Relaxed structures: InGa3Se3S

A uniaxial stress strained InGa3Se3S along [1-100]. Positive strain is tensile. Indices refer to the conventional cell of the ordered crystal (P3m1). The atoms and the rest of the lattice relaxed, so that the only stress is the imposed one.

InGa3Se3S (P3m1), relaxed in PBE+D3(BJ):
{"group": "P3m1", "cell": {"a": 3.787, "c": 15.956}, "sites": [["Ga", "1b", "1/3", "2/3", 0.5922], ["Ga", "1c", "2/3", "1/3", 0.0732], ["Ga", "1c", "2/3", "1/3", 0.92], ["In", "1b", "1/3", "2/3", 0.4278], ["S", "1a", 0, 0, 0.655], ["Se", "1a", 0, 0, 0.3387], ["Se", "1b", "1/3", "2/3", 0.1463], ["Se", "1b", "1/3", "2/3", 0.8469]]}

InGa3Se3S (P3m1), +1.5% uniaxial strain along [1-100], relaxed in PBE+D3(BJ):
{"group": "Cm", "cell": {"a": 6.658, "b": 3.774, "c": 15.892, "beta": 90.01}, "sites": [["Ga", "2a", 0.17, 0.5, 0.9196], ["Ga", "2a", 0.17, 0.5, 0.0735], ["Ga", "2a", 0.4975, 0.5, 0.5926], ["In", "2a", 0.4995, 0.5, 0.4275], ["S", "2a", 0.3299, 0, 0.6549], ["Se", "2a", 0.0015, 0, 0.8468], ["Se", "2a", 0.0016, 0, 0.1463], ["Se", "2a", 0.33, 0, 0.3388]]}

InGa3Se3S (P3m1), +3% uniaxial strain along [1-100], relaxed in PBE+D3(BJ):
{"group": "Cm", "cell": {"a": 6.757, "b": 3.763, "c": 15.82, "beta": 90.01}, "sites": [["Ga", "2a", 0.1737, 0.5, 0.9192], ["Ga", "2a", 0.1738, 0.5, 0.0738], ["Ga", "2a", 0.4945, 0.5, 0.593], ["In", "2a", 0.4982, 0.5, 0.4271], ["S", "2a", 0.3261, 0, 0.6549], ["Se", "2a", 0.0037, 0, 0.8468], ["Se", "2a", 0.0039, 0, 0.1463], ["Se", "2a", 0.3261, 0, 0.3389]]}

InGa3Se3S (P3m1), +4.5% uniaxial strain along [1-100], relaxed in PBE+D3(BJ):
{"group": "Cm", "cell": {"a": 6.855, "b": 3.753, "c": 15.741, "beta": 90.02}, "sites": [["Ga", "2a", 0.1769, 0.5, 0.9187], ["Ga", "2a", 0.177, 0.5, 0.0742], ["Ga", "2a", 0.4915, 0.5, 0.5935], ["In", "2a", 0.4974, 0.5, 0.4267], ["S", "2a", 0.3228, 0, 0.6549], ["Se", "2a", 0.0056, 0, 0.8467], ["Se", "2a", 0.0059, 0, 0.1463], ["Se", "2a", 0.3229, 0, 0.3389]]}

InGa3Se3S (P3m1), +4.5% uniaxial strain along [1-100], other dimensions held, relaxed in PBE+D3(BJ):
{"group": "Cm", "cell": {"a": 6.855, "b": 3.787, "c": 15.956, "beta": 90.0}, "sites": [["Ga", "2a", 0.175, 0.5, 0.0802], ["Ga", "2a", 0.175, 0.5, 0.9264], ["Ga", "2a", 0.4929, 0.5, 0.4078], ["In", "2a", 0.498, 0.5, 0.5728], ["S", "2a", 0.3248, 0, 0.3473], ["Se", "2a", 0.0046, 0, 0.1511], ["Se", "2a", 0.0047, 0, 0.8554], ["Se", "2a", 0.325, 0, 0.659]]}
